Relaxed structures: PdNiSi

In PdNiSi, every Pd atom was replaced by Co, Ir or Pt. Each began in the structure of PdNiSi, and the atoms and the lattice relaxed within its symmetry.

CoNiSi (P63/mmc), spin-polarized, unstable to distortion according to a learned potential, relaxed in PBEsol (VASP):
{"group": "P6_3/mmc", "cell": {"a": 3.84, "c": 4.907}, "sites": [["Co", "2a", 0, 0, 0], ["Ni", "2c", "1/3", "2/3", 0.25], ["Si", "2d", "1/3", "2/3", 0.75]]}

CoNiSi (P63/mmc), held on the lattice of PdNiSi, spin-polarized, relaxed in PBEsol (VASP):
{"group": "P6_3/mmc", "cell": {"a": 3.962, "c": 5.393}, "sites": [["Co", "2a", 0, 0, 0], ["Ni", "2c", "1/3", "2/3", 0.25], ["Si", "2d", "1/3", "2/3", 0.75]]}
